Hf5CoSn3 (P63/mcm)

The starting structure is Materials Project mp-1212526.

Method
VASP relaxed the atoms and the lattice in PBE, with PBE PAW potentials (Co, Sn_d, Hf_pv), a 520 eV cutoff, Gaussian smearing of 0.1 eV and 4×4×5 k-points along the computed cell's own vectors. The spins are collinear and spin–orbit coupling is left out, so no moment has an orbital part. An atom's moment is the part within a sphere round it, so the atoms' moments needn't add up to the cell's.

Computing times, on virtual CPUs of a shared server
Method | k-points | Work | Runs | Total CPU time
PBE (VASP) | 4×4×5 | 1 cell of 18 atoms, relaxed | 3 | 2.2 h
A total includes any relaxation, mostly from another method's geometry, and further runs for band edges, spin states, other properties or references, whose cells and meshes can differ.

The PBE formation energy is against the pure elements, each relaxed by the same method, and has no fitted corrections. In a test on known compounds, such values lay typically 0.05 eV per atom from measured enthalpies, and over 0.18 in one case of ten. It doesn't show whether the crystal is stable against other compounds.

Structure
The crystal is hexagonal, P63/mcm (No. 193), with a = 8.613 Å, c = 5.757 Å. These and the sites are of the conventional cell, and the computed one has 18 atoms.

Element | Site | Position | Spin moment in PBE (μB)
Co | 2b | 0, 0, 0 | 0.00
Sn | 6g | 0, 0.6021, 1/4 | 0.00
Hf | 6g | 0, 0.2463, 1/4 | 0.00
Hf | 4d | 1/3, 2/3, 0 | 0.00

Results
Net spin moment of the 18-atom cell: PBE gives 0.00 μB
Formation energy: PBE gives −0.396 eV/atom
Volume: PBE gives 20.55 Å³ per atom

In PBE the state given has no atom with a moment of 0.1 μB or more, and no gap or one of under 0.1 eV. Its spins started with sizes of 2.5 μB on Co. The crystal was first relaxed from a start with parallel spins, and one other pattern of signs was then tried at that geometry. That ended with much the same moments as the first. An order that wasn't tried may lie lower. The relaxation kept the symmetry of the atoms and their starting spins. Any distortions of under 0.02 Å were then averaged out.